Relaxed structures: Y6InAgZn4

In Y6InAgZn4, every Y atom was replaced by Sc or La. Each began in the structure of Y6InAgZn4, and the atoms and the lattice relaxed within its symmetry.

Sc6InAgZn4 (I4/mmm), relaxed in PBEsol:
{"group": "I4/mmm", "cell": {"a": 4.717, "c": 20.324}, "sites": [["Ag", "2a", 0, 0, 0], ["In", "2b", 0, 0, 0.5], ["Sc", "4d", 0, 0.5, 0.25], ["Sc", "8g", 0, 0.5, 0.0904], ["Zn", "4e", 0, 0, 0.1705], ["Zn", "4e", 0, 0, 0.3281]]}

Sc6InAgZn4 (I4/mmm), relaxed in r2SCAN+SOC:
{"group": "I4/mmm", "cell": {"a": 4.764, "c": 20.483}, "sites": [["Ag", "2a", 0, 0, 0], ["In", "2b", 0, 0, 0.5], ["Sc", "4d", 0, 0.5, 0.25], ["Sc", "8g", 0, 0.5, 0.0903], ["Zn", "4e", 0, 0, 0.1705], ["Zn", "4e", 0, 0, 0.3279]]}

La6InAgZn4 (I4/mmm), relaxed in PBEsol:
{"group": "I4/mmm", "cell": {"a": 5.27, "c": 22.536}, "sites": [["Ag", "2a", 0, 0, 0], ["In", "2b", 0, 0, 0.5], ["La", "4d", 0, 0.5, 0.25], ["La", "8g", 0, 0.5, 0.0898], ["Zn", "4e", 0, 0, 0.1706], ["Zn", "4e", 0, 0, 0.3291]]}

La6InAgZn4 (I4/mmm), relaxed in r2SCAN+SOC:
{"group": "I4/mmm", "cell": {"a": 5.365, "c": 22.886}, "sites": [["Ag", "2a", 0, 0, 0], ["In", "2b", 0, 0, 0.5], ["La", "4d", 0, 0.5, 0.25], ["La", "8g", 0, 0.5, 0.0898], ["Zn", "4e", 0, 0, 0.1702], ["Zn", "4e", 0, 0, 0.3289]]}

La6InAgZn4 (I4/mmm), relaxed in HSE06:
{"group": "I4/mmm", "cell": {"a": 5.395, "c": 23.031}, "sites": [["Ag", "2a", 0, 0, 0], ["In", "2b", 0, 0, 0.5], ["La", "4d", 0, 0.5, 0.25], ["La", "8g", 0, 0.5, 0.0893], ["Zn", "4e", 0, 0, 0.1703], ["Zn", "4e", 0, 0, 0.3289]]}

La6InAgZn4 (I4/mmm), held on the lattice of Y6InAgZn4, relaxed in r2SCAN:
{"group": "I4/mmm", "cell": {"a": 5.097, "c": 21.759}, "sites": [["Ag", "2a", 0, 0, 0], ["In", "2b", 0, 0, 0.5], ["La", "4d", 0, 0.5, 0.25], ["La", "8g", 0, 0.5, 0.0913], ["Zn", "4e", 0, 0, 0.171], ["Zn", "4e", 0, 0, 0.3284]]}

La6InAgZn4 (I4/mmm), held on the lattice of Y6InAgZn4, relaxed in PBEsol:
{"group": "I4/mmm", "cell": {"a": 5.031, "c": 21.522}, "sites": [["Ag", "2a", 0, 0, 0], ["In", "2b", 0, 0, 0.5], ["La", "4d", 0, 0.5, 0.25], ["La", "8g", 0, 0.5, 0.0909], ["Zn", "4e", 0, 0, 0.1712], ["Zn", "4e", 0, 0, 0.3287]]}

La6InAgZn4 (I4/mmm), held on the lattice of Y6InAgZn4, relaxed in r2SCAN+SOC:
{"group": "I4/mmm", "cell": {"a": 5.096, "c": 21.754}, "sites": [["Ag", "2a", 0, 0, 0], ["In", "2b", 0, 0, 0.5], ["La", "4d", 0, 0.5, 0.25], ["La", "8g", 0, 0.5, 0.0913], ["Zn", "4e", 0, 0, 0.171], ["Zn", "4e", 0, 0, 0.3284]]}
